Hexagonal Ta2TiAlC2 from first principles

This crystal was built from Ta2NbAlC2 (P-6m2; itself made from Ta3AlC2 by substitution) by replacing Nb by Ti.

The geometry is from PBE (VASP, 520 eV cutoff) under symmetry constraints. Values from the machine-learned potential PET-OMAD-S follow a separate relaxation.

Computing times, on virtual CPUs of a shared server
Method | k-points | One run
PBE (VASP) | 11×11×2 | 4.5 min on 1 CPU
PET-OMAD-S | n/a | under 1 s on 1 CPU
One run is the wall time to compute the 12-atom cell from scratch, at fixed geometry with those k-points, plus any analysis of its bands, orbitals and charges, which differs between methods.

The density of states is a broadened average over interpolated bands, and can be 20% or more from the value at the Fermi level itself. The formation energy's elemental references include diamond-cubic C.

Hexagonal, P-6m2 (No. 187), with a = 3.124 Å, c = 18.842 Å
C 2i (2/3, 1/3, 0.1824), 2h (1/3, 2/3, 0.3234)
Al 1a (0, 0, 0), 1b (0, 0, 1/2)
Ti 2i (2/3, 1/3, 0.3815)
Ta 2h (1/3, 2/3, 0.1188), 2g (0, 0, 0.2522)

Property | PBE | PET-OMAD-S
Formation energy (eV/atom) | −0.691 | −0.713
Volume per atom (Å³) | 13.27 | 12.92
Bulk modulus (GPa) | n/a | 179
Density of states within 0.4 eV of E_F (states/eV per atom) | 0.39 | n/a

It has no band gap in PBE, and the states at the Fermi level are mainly Ti d and Ta d.

At 0 K, PET-OMAD-S finds no imaginary vibration in a supercell of 48 atoms.